Tetragonal CuCoC4N4Se4 from first principles

CuCoC4N4Se4 was built from HgCoC4N4Se4 (I-4) by replacing Hg by Cu.

Structure relaxed by PBEsol in our DFT code. Also run on that structure: r2SCAN (VASP).

Computing times, on virtual CPUs of a shared AMD EPYC server
Method | k-points | One run
PBEsol (our DFT code) | 7×7×7 | 2 min on 2 CPUs
r2SCAN (VASP) | 7×7×7 | not given
HISS (our DFT code) | 7×7×7 | 2.9 min on 16 CPUs
HSE06 (our DFT code) | 7×7×7 | 3.6 min on 16 CPUs
One run is the wall time to compute the 14-atom cell from scratch, at fixed geometry with those k-points, plus any analysis of its bands, orbitals and charges, which differs between methods.

The formation energy's elemental references include diamond-cubic C. The density of states is a broadened average over interpolated bands, and can be 20% or more from the value at the Fermi level itself. Bulk CuCoC4N4Se4 was computed with parallel spins. At its relaxed geometry under PBEsol, the lower of two antiparallel starts ends about 20 meV per magnetic atom higher, and no other order was tried.

The crystal is tetragonal, I-4 (No. 82), with a = 11.021 Å, c = 4.870 Å. Its sites are C 8g (0.0579, 0.2778, 0.096); N 8g (0.6344, 0.0361, 0.033); Co 2d (1/2, 0, 1/4); Se 8g (0.0946, 0.1470, 0.297); Cu 2a (0, 0, 0).

In PBEsol it is unstable against its elements.

Property | PBEsol | r2SCAN
Formation energy (eV/atom) | 0.405 | n/a
Spin moment per atom (μB) | 0.28 | 0.29
Volume per atom (Å³) | 21.13 | n/a
Density of states within 0.4 eV of E_F (states/eV per atom) | 0.47 | 0.42

It has no band gap in PBEsol. The machine-learned potential MACE-MPA-0 has no result, as it relaxes the crystal to another structure. PBEsol+DMFT in the program w2dynamics has no result, as it moved more charge than its fixed density allows.